Relaxed structures: ZrAgAl

Films of ZrAgAl with (11-20) faces were cut to different thicknesses. Each has the bulk's composition, and bare surfaces. The in-plane lattice was held at the bulk's, and all atoms relaxed.

ZrAgAl (P-6m2), relaxed in PBEsol:
{"group": "P-6m2", "cell": {"a": 4.479, "c": 3.14}, "sites": [["Ag", "1d", "1/3", "2/3", 0.5], ["Al", "1f", "2/3", "1/3", 0.5], ["Zr", "1a", 0, 0, 0]]}

The (11-20) surface of ZrAgAl (P-6m2), 4.5 Å film, relaxed in r2SCAN:
6
Lattice="3.186 0 0 0 7.7977 0 0 0 15.2394" pbc="T T F"
Ag 1.593 1.391 6.305
Al 1.593 6.37 6.389
Zr 0 3.935 6.871
Zr 0 0.036 8.369
Al 1.593 2.471 8.851
Ag 1.593 5.29 8.935

The (11-20) surface of ZrAgAl (P-6m2), 4.5 Å film, relaxed in PBEsol:
6
Lattice="3.1404 0 0 0 7.7575 0 0 0 15.2394" pbc="T T F"
Ag 1.57 1.385 6.346
Al 1.57 6.35 6.365
Zr 0 3.902 6.871
Zr 0 0.023 8.369
Al 1.57 2.471 8.875
Ag 1.57 5.263 8.893

The (11-20) surface of ZrAgAl (P-6m2), 6.7 Å film, relaxed in r2SCAN:
9
Lattice="3.186 0 0 0 7.7977 0 0 0 17.4789" pbc="T T F"
Al 1.593 6.428 6.389
Ag 1.593 1.289 6.458
Zr 0 3.923 6.63
Zr 0 0.041 8.739
Al 1.593 2.61 8.739
Ag 1.593 5.261 8.739
Zr 0 3.923 10.849
Ag 1.593 1.289 11.021
Al 1.593 6.428 11.09

The (11-20) surface of ZrAgAl (P-6m2), 6.7 Å film, relaxed in PBEsol:
9
Lattice="3.1404 0 0 0 7.7575 0 0 0 17.4789" pbc="T T F"
Al 1.57 6.395 6.394
Ag 1.57 1.275 6.471
Zr 0 3.876 6.642
Zr 0 0.072 8.739
Al 1.57 2.615 8.739
Ag 1.57 5.253 8.739
Zr 0 3.876 10.837
Ag 1.57 1.275 11.007
Al 1.57 6.395 11.085

The (11-20) surface of ZrAgAl (P-6m2), 9.0 Å film, relaxed in r2SCAN:
12
Lattice="3.186 0 0 0 7.7977 0 0 0 19.7183" pbc="T T F"
Ag 1.593 1.299 6.389
Al 1.593 6.393 6.397
Zr 0 3.896 6.606
Zr 0 0.038 8.607
Al 1.593 2.642 8.76
Ag 1.593 5.227 8.789
Ag 1.593 1.328 10.929
Al 1.593 6.541 10.959
Zr 0 3.936 11.112
Zr 0 7.795 13.113
Al 1.593 2.494 13.322
Ag 1.593 5.198 13.329

The (11-20) surface of ZrAgAl (P-6m2), 9.0 Å film, relaxed in PBEsol:
12
Lattice="3.1404 0 0 0 7.7575 0 0 0 19.7183" pbc="T T F"
Ag 1.57 1.286 6.432
Al 1.57 6.36 6.404
Zr 0 3.853 6.624
Zr 0 0.048 8.622
Al 1.57 2.638 8.775
Ag 1.57 5.208 8.784
Ag 1.57 1.33 10.935
Al 1.57 6.516 10.943
Zr 0 3.927 11.096
Zr 0 7.732 13.095
Al 1.57 2.481 13.314
Ag 1.57 5.165 13.286

The (11-20) surface of ZrAgAl (P-6m2), 11.2 Å film, relaxed in r2SCAN:
15
Lattice="3.186 0 0 0 7.7977 0 0 0 21.9577" pbc="T T F"
Ag 1.593 1.307 6.394
Al 1.593 6.392 6.389
Zr 0 3.914 6.621
Zr 0 0.028 8.593
Al 1.593 2.601 8.757
Ag 1.593 5.227 8.787
Ag 1.593 1.293 10.979
Zr 0 3.899 10.979
Al 1.593 6.557 10.979
Al 1.593 2.601 13.2
Ag 1.593 5.227 13.17
Zr 0 0.028 13.365
Zr 0 3.914 15.337
Ag 1.593 1.307 15.564
Al 1.593 6.392 15.569

The (11-20) surface of ZrAgAl (P-6m2), 11.2 Å film, relaxed in PBEsol:
15
Lattice="3.1404 0 0 0 7.7575 0 0 0 21.9577" pbc="T T F"
Ag 1.57 1.294 6.432
Al 1.57 6.36 6.403
Zr 0 3.867 6.645
Zr 0 0.043 8.607
Al 1.57 2.596 8.774
Ag 1.57 5.21 8.792
Ag 1.57 1.284 10.979
Zr 0 3.877 10.979
Al 1.57 6.522 10.979
Al 1.57 2.596 13.183
Ag 1.57 5.21 13.165
Zr 0 0.043 13.351
Zr 0 3.867 15.313
Ag 1.57 1.294 15.526
Al 1.57 6.36 15.555
